Relaxed structures: Pb5SSe2Te2

Films of Pb5SSe2Te2 with (11-20) faces were cut to different thicknesses. Each has the bulk's composition, and bare surfaces. The in-plane lattice was held at the bulk's, and all atoms relaxed.

The (11-20) surface of Pb5SSe2Te2 (R3m), 4.4 Å film, relaxed in PBEsol (VASP):
20
Lattice="18.0483 -0.0001 0 -1.0639 7.5151 0 0 0 15.1912" pbc="T T F"
Te 1.689 1.438 6.422
Te 12.162 3.051 6.381
Pb 6.83 2.337 6.579
Pb 2.825 6.571 6.649
Pb 14.38 0.71 6.748
Pb 17.497 3.765 6.738
Pb 9.948 5.408 6.729
Se 15.411 5.996 6.667
Se 8.895 0.077 6.752
S 4.841 4.463 7.01
S 5.373 0.706 8.181
Se 8.363 3.835 8.44
Pb 13.848 4.468 8.443
Pb 18.029 0.008 8.454
Pb 10.48 1.65 8.462
Se 15.943 2.238 8.524
Pb 3.357 2.813 8.542
Pb 6.298 6.095 8.612
Te 1.157 5.196 8.77
Te 11.63 6.809 8.811

The (11-20) surface of Pb5SSe2Te2 (R3m), 6.6 Å film, relaxed in PBEsol (VASP):
30
Lattice="18.0483 -0.0001 0 -1.0639 7.5151 0 0 0 17.3823" pbc="T T F"
Te 1.8 1.37 6.379
Te 12.292 2.906 6.415
Pb 14.293 0.877 6.624
Pb 17.27 3.889 6.612
Pb 9.698 5.393 6.579
Se 7.973 7.403 6.638
Pb 6.665 2.442 6.688
Se 15.54 5.907 6.661
Pb 2.808 6.955 6.667
S 4.962 4.313 6.763
Pb 0.042 0.001 8.691
S 5.415 0.79 8.691
Pb 10.512 1.5 8.691
Se 15.974 2.196 8.691
Pb 3.349 2.968 8.691
Se 8.424 3.738 8.691
Pb 13.864 4.472 8.691
Te 1.17 5.207 8.691
Pb 6.275 6.025 8.691
Te 11.632 6.675 8.691
S 4.962 4.313 10.62
Pb 6.665 2.442 10.694
Se 15.54 5.907 10.722
Pb 2.808 6.955 10.715
Se 7.973 7.403 10.744
Pb 14.293 0.877 10.759
Pb 17.27 3.889 10.77
Pb 9.698 5.393 10.803
Te 1.8 1.37 11.003
Te 12.292 2.906 10.967

The (11-20) surface of Pb5SSe2Te2 (R3m), 8.8 Å film, relaxed in PBEsol (VASP):
40
Lattice="18.0483 -0.0001 0 -1.0639 7.5151 0 0 0 19.5735" pbc="T T F"
Te 1.705 1.498 6.332
Te 12.155 3.025 6.287
Se 15.408 6.015 6.487
Pb 17.418 3.716 6.649
Pb 9.88 5.315 6.638
Se 7.772 7.513 6.591
Pb 14.454 0.758 6.676
Pb 6.814 2.27 6.726
Pb 2.947 6.694 6.656
S 4.867 4.519 6.795
Pb 18.022 0.011 8.365
Pb 10.467 1.549 8.365
Pb 13.863 4.496 8.355
S 5.355 0.73 8.464
Pb 3.363 2.935 8.453
Se 15.936 2.252 8.61
Se 8.414 3.812 8.552
Te 1.118 5.225 8.601
Pb 6.306 6.036 8.56
Te 11.627 6.78 8.645
Te 12.159 3.022 10.929
Se 8.946 0.055 11.021
Te 1.65 1.468 10.972
Pb 6.838 2.278 11.013
Se 15.404 6.01 10.964
S 4.823 4.488 11.109
Pb 2.831 6.693 11.12
Pb 14.395 0.739 11.219
Pb 17.49 3.769 11.209
Pb 9.935 5.306 11.209
S 5.399 0.761 12.778
Pb 6.282 6.028 12.847
Pb 10.412 1.557 12.936
Pb 3.479 2.936 12.918
Pb 13.923 4.516 12.897
Pb 16.886 7.474 12.925
Se 8.304 3.756 12.982
Se 15.94 2.258 13.087
Te 1.173 5.255 13.241
Te 11.623 6.783 13.286
